Relaxed structures: HfZrN

In HfZrN, one N atom in 9 was replaced by C, O or F. All runs used one cell of 27 atoms, in which the atoms and the lattice relaxed.

HfZrN (P3m1), relaxed in PBEsol:
{"group": "P3m1", "cell": {"a": 3.231, "c": 5.173}, "sites": [["Hf", "1a", 0, 0, 0.0009], ["N", "1b", "1/3", "2/3", 0.7641], ["Zr", "1c", "2/3", "1/3", 0.5153]]}

C substituting for N in HfZrN (P3m1), 1 in 9, relaxed in r2SCAN:
{"group": "R3m", "cell": {"a": 9.782, "c": 15.697}, "sites": [["C", "3a", 0, 0, 0.1433], ["Hf", "9b", 0.1094, 0.5547, 0.8898], ["Hf", "9b", 0.1108, 0.2216, 0.5559], ["Hf", "9b", 0.1111, 0.2222, 0.8883], ["N", "3a", 0, 0, 0.4768], ["N", "3a", 0, 0, 0.8112], ["N", "18c", 0.0004, 0.3334, 0.4774], ["Zr", "9b", 0.2214, 0.4429, 0.7265], ["Zr", "9b", 0.2217, 0.1108, 0.7267], ["Zr", "9b", 0.2222, 0.1111, 0.3946]]}

C substituting for N in HfZrN (P3m1), 1 in 9, relaxed in PBEsol:
{"group": "R3m", "cell": {"a": 9.699, "c": 15.581}, "sites": [["C", "3a", 0, 0, 0.143], ["Hf", "9b", 0.1096, 0.5548, 0.8898], ["Hf", "9b", 0.1108, 0.2216, 0.5558], ["Hf", "9b", 0.111, 0.5555, 0.5549], ["N", "3a", 0, 0, 0.4765], ["N", "3a", 0, 0, 0.8107], ["N", "18c", 0.0002, 0.3334, 0.477], ["Zr", "9b", 0.2214, 0.4428, 0.7267], ["Zr", "9b", 0.2215, 0.1107, 0.7273], ["Zr", "9b", 0.2221, 0.4442, 0.0617]]}

O substituting for N in HfZrN (P3m1), 1 in 9, relaxed in r2SCAN:
{"group": "R3m", "cell": {"a": 9.766, "c": 15.617}, "sites": [["Hf", "9b", 0.1074, 0.5537, 0.8909], ["Hf", "9b", 0.111, 0.2219, 0.8897], ["Hf", "9b", 0.1111, 0.2222, 0.5564], ["N", "3a", 0, 0, 0.4771], ["N", "3a", 0, 0, 0.8105], ["N", "18c", 0.0002, 0.3334, 0.8106], ["O", "3a", 0, 0, 0.1442], ["Zr", "9b", 0.2208, 0.4416, 0.7253], ["Zr", "9b", 0.222, 0.111, 0.393], ["Zr", "9b", 0.2222, 0.1111, 0.7264]]}

O substituting for N in HfZrN (P3m1), 1 in 9, relaxed in PBEsol:
{"group": "R3m", "cell": {"a": 9.699, "c": 15.477}, "sites": [["Hf", "9b", 0.1076, 0.5538, 0.8903], ["Hf", "9b", 0.111, 0.222, 0.8895], ["Hf", "9b", 0.1111, 0.2222, 0.5561], ["N", "3a", 0, 0, 0.4768], ["N", "3a", 0, 0, 0.8102], ["N", "18c", 0.0002, 0.3334, 0.4769], ["O", "3a", 0, 0, 0.1437], ["Zr", "9b", 0.2209, 0.4418, 0.7264], ["Zr", "9b", 0.222, 0.111, 0.3936], ["Zr", "9b", 0.2222, 0.4443, 0.3937]]}

F substituting for N in HfZrN (P3m1), 1 in 9, relaxed in r2SCAN:
{"group": "R3m", "cell": {"a": 9.78, "c": 15.668}, "sites": [["F", "3a", 0, 0, 0.8084], ["Hf", "9b", 0.0971, 0.5485, 0.562], ["Hf", "9b", 0.1104, 0.2208, 0.2235], ["Hf", "9b", 0.111, 0.222, 0.5557], ["N", "3a", 0, 0, 0.1432], ["N", "3a", 0, 0, 0.4778], ["N", "18c", 0.0013, 0.3345, 0.4775], ["Zr", "9b", 0.2165, 0.4331, 0.3881], ["Zr", "9b", 0.2209, 0.1104, 0.3925], ["Zr", "9b", 0.2221, 0.1111, 0.0604]]}

F substituting for N in HfZrN (P3m1), 1 in 9, relaxed in PBEsol:
{"group": "R3m", "cell": {"a": 9.724, "c": 15.504}, "sites": [["F", "3a", 0, 0, 0.8082], ["Hf", "9b", 0.0974, 0.5487, 0.5608], ["Hf", "9b", 0.1105, 0.221, 0.223], ["Hf", "9b", 0.111, 0.222, 0.5556], ["N", "3a", 0, 0, 0.1431], ["N", "3a", 0, 0, 0.4772], ["N", "18c", 0.0004, 0.3335, 0.4771], ["Zr", "9b", 0.2165, 0.4331, 0.3897], ["Zr", "9b", 0.2212, 0.1106, 0.3934], ["Zr", "9b", 0.2221, 0.1111, 0.0609]]}
